Relaxed structures: VNbWC3

A uniaxial stress strained VNbWC3 along [100]. Positive strain is tensile. The atoms and the rest of the lattice relaxed, so that the only stress is the imposed one.

VNbWC3 (I4mm), relaxed in r2SCAN+SOC:
{"group": "I4mm", "cell": {"a": 3.077, "c": 13.056}, "sites": [["C", "2a", 0, 0, 0.1677], ["C", "2a", 0, 0, 0.4971], ["C", "2a", 0, 0, 0.8351], ["Nb", "2a", 0, 0, 0.6741], ["V", "2a", 0, 0, 0.3347], ["W", "2a", 0, 0, 0.9913]]}

VNbWC3 (I4mm), relaxed in HSE06:
{"group": "I4mm", "cell": {"a": 3.058, "c": 12.968}, "sites": [["C", "2a", 0, 0, 0.1677], ["C", "2a", 0, 0, 0.4971], ["C", "2a", 0, 0, 0.8346], ["Nb", "2a", 0, 0, 0.6737], ["V", "2a", 0, 0, 0.3357], ["W", "2a", 0, 0, 0.9912]]}

VNbWC3 (I4mm), +0.5% uniaxial strain along [100], relaxed in r2SCAN:
{"group": "Imm2", "cell": {"a": 3.071, "b": 3.092, "c": 13.046}, "sites": [["C", "2a", 0, 0, 0.1649], ["C", "2a", 0, 0, 0.503], ["C", "2a", 0, 0, 0.8322], ["Nb", "2a", 0, 0, 0.3261], ["V", "2a", 0, 0, 0.6652], ["W", "2a", 0, 0, 0.0086]]}

VNbWC3 (I4mm), +0.5% uniaxial strain along [100], relaxed in PBEsol:
{"group": "Imm2", "cell": {"a": 3.054, "b": 3.076, "c": 12.918}, "sites": [["C", "2a", 0, 0, 0.1647], ["C", "2a", 0, 0, 0.5036], ["C", "2a", 0, 0, 0.8315], ["Nb", "2a", 0, 0, 0.3281], ["V", "2a", 0, 0, 0.6665], ["W", "2a", 0, 0, 0.0056]]}

VNbWC3 (I4mm), +0.5% uniaxial strain along [100], relaxed in r2SCAN+SOC:
{"group": "Imm2", "cell": {"a": 3.071, "b": 3.092, "c": 13.046}, "sites": [["C", "2a", 0, 0, 0.1649], ["C", "2a", 0, 0, 0.503], ["C", "2a", 0, 0, 0.8322], ["Nb", "2a", 0, 0, 0.326], ["V", "2a", 0, 0, 0.6653], ["W", "2a", 0, 0, 0.0085]]}

VNbWC3 (I4mm), +0.5% uniaxial strain along [100], relaxed in HSE06:
{"group": "Imm2", "cell": {"a": 3.052, "b": 3.074, "c": 12.959}, "sites": [["C", "2a", 0, 0, 0.1654], ["C", "2a", 0, 0, 0.503], ["C", "2a", 0, 0, 0.8322], ["Nb", "2a", 0, 0, 0.3264], ["V", "2a", 0, 0, 0.6643], ["W", "2a", 0, 0, 0.0087]]}

VNbWC3 (I4mm), +1% uniaxial strain along [100], relaxed in r2SCAN:
{"group": "Imm2", "cell": {"a": 3.065, "b": 3.108, "c": 13.036}, "sites": [["C", "2a", 0, 0, 0.1649], ["C", "2a", 0, 0, 0.5031], ["C", "2a", 0, 0, 0.8322], ["Nb", "2a", 0, 0, 0.3262], ["V", "2a", 0, 0, 0.6653], ["W", "2a", 0, 0, 0.0084]]}

VNbWC3 (I4mm), +1% uniaxial strain along [100], relaxed in PBEsol:
{"group": "Imm2", "cell": {"a": 3.047, "b": 3.091, "c": 12.911}, "sites": [["C", "2a", 0, 0, 0.1647], ["C", "2a", 0, 0, 0.5036], ["C", "2a", 0, 0, 0.8315], ["Nb", "2a", 0, 0, 0.3282], ["V", "2a", 0, 0, 0.6665], ["W", "2a", 0, 0, 0.0055]]}

VNbWC3 (I4mm), +1% uniaxial strain along [100], relaxed in r2SCAN+SOC:
{"group": "Imm2", "cell": {"a": 3.065, "b": 3.107, "c": 13.035}, "sites": [["C", "2a", 0, 0, 0.1649], ["C", "2a", 0, 0, 0.5031], ["C", "2a", 0, 0, 0.8322], ["Nb", "2a", 0, 0, 0.3262], ["V", "2a", 0, 0, 0.6654], ["W", "2a", 0, 0, 0.0084]]}

VNbWC3 (I4mm), +1% uniaxial strain along [100], relaxed in HSE06:
{"group": "Imm2", "cell": {"a": 3.047, "b": 3.089, "c": 12.95}, "sites": [["C", "2a", 0, 0, 0.1654], ["C", "2a", 0, 0, 0.503], ["C", "2a", 0, 0, 0.8322], ["Nb", "2a", 0, 0, 0.3265], ["V", "2a", 0, 0, 0.6644], ["W", "2a", 0, 0, 0.0085]]}

VNbWC3 (I4mm), +1.5% uniaxial strain along [100], relaxed in r2SCAN:
{"group": "Imm2", "cell": {"a": 3.06, "b": 3.123, "c": 13.025}, "sites": [["C", "2a", 0, 0, 0.1649], ["C", "2a", 0, 0, 0.5031], ["C", "2a", 0, 0, 0.8321], ["Nb", "2a", 0, 0, 0.3263], ["V", "2a", 0, 0, 0.6653], ["W", "2a", 0, 0, 0.0083]]}

VNbWC3 (I4mm), +1.5% uniaxial strain along [100], relaxed in PBEsol:
{"group": "Imm2", "cell": {"a": 3.041, "b": 3.107, "c": 12.904}, "sites": [["C", "2a", 0, 0, 0.1647], ["C", "2a", 0, 0, 0.5037], ["C", "2a", 0, 0, 0.8314], ["Nb", "2a", 0, 0, 0.3282], ["V", "2a", 0, 0, 0.6665], ["W", "2a", 0, 0, 0.0054]]}

VNbWC3 (I4mm), +1.5% uniaxial strain along [100], relaxed in r2SCAN+SOC:
{"group": "Imm2", "cell": {"a": 3.059, "b": 3.123, "c": 13.024}, "sites": [["C", "2a", 0, 0, 0.1648], ["C", "2a", 0, 0, 0.5031], ["C", "2a", 0, 0, 0.8321], ["Nb", "2a", 0, 0, 0.3263], ["V", "2a", 0, 0, 0.6654], ["W", "2a", 0, 0, 0.0082]]}

VNbWC3 (I4mm), +1.5% uniaxial strain along [100], relaxed in HSE06:
{"group": "Imm2", "cell": {"a": 3.041, "b": 3.105, "c": 12.942}, "sites": [["C", "2a", 0, 0, 0.1654], ["C", "2a", 0, 0, 0.5031], ["C", "2a", 0, 0, 0.8321], ["Nb", "2a", 0, 0, 0.3265], ["V", "2a", 0, 0, 0.6645], ["W", "2a", 0, 0, 0.0085]]}

VNbWC3 (I4mm), +1.5% uniaxial strain along [100], other dimensions held, relaxed in r2SCAN:
{"group": "Imm2", "cell": {"a": 3.077, "b": 3.123, "c": 13.057}, "sites": [["C", "2a", 0, 0, 0.1648], ["C", "2a", 0, 0, 0.5032], ["C", "2a", 0, 0, 0.8321], ["Nb", "2a", 0, 0, 0.3261], ["V", "2a", 0, 0, 0.6653], ["W", "2a", 0, 0, 0.0086]]}

VNbWC3 (I4mm), +1.5% uniaxial strain along [100], other dimensions held, relaxed in PBEsol:
{"group": "Imm2", "cell": {"a": 3.061, "b": 3.107, "c": 12.925}, "sites": [["C", "2a", 0, 0, 0.1647], ["C", "2a", 0, 0, 0.5036], ["C", "2a", 0, 0, 0.8315], ["Nb", "2a", 0, 0, 0.3281], ["V", "2a", 0, 0, 0.6665], ["W", "2a", 0, 0, 0.0057]]}

VNbWC3 (I4mm), +1.5% uniaxial strain along [100], other dimensions held, relaxed in r2SCAN+SOC:
{"group": "Imm2", "cell": {"a": 3.076, "b": 3.123, "c": 13.056}, "sites": [["C", "2a", 0, 0, 0.1648], ["C", "2a", 0, 0, 0.5032], ["C", "2a", 0, 0, 0.8321], ["Nb", "2a", 0, 0, 0.3261], ["V", "2a", 0, 0, 0.6653], ["W", "2a", 0, 0, 0.0085]]}

VNbWC3 (I4mm), +1.5% uniaxial strain along [100], other dimensions held, relaxed in HSE06:
{"group": "Imm2", "cell": {"a": 3.059, "b": 3.105, "c": 12.968}, "sites": [["C", "2a", 0, 0, 0.1653], ["C", "2a", 0, 0, 0.5031], ["C", "2a", 0, 0, 0.8321], ["Nb", "2a", 0, 0, 0.3264], ["V", "2a", 0, 0, 0.6644], ["W", "2a", 0, 0, 0.0087]]}
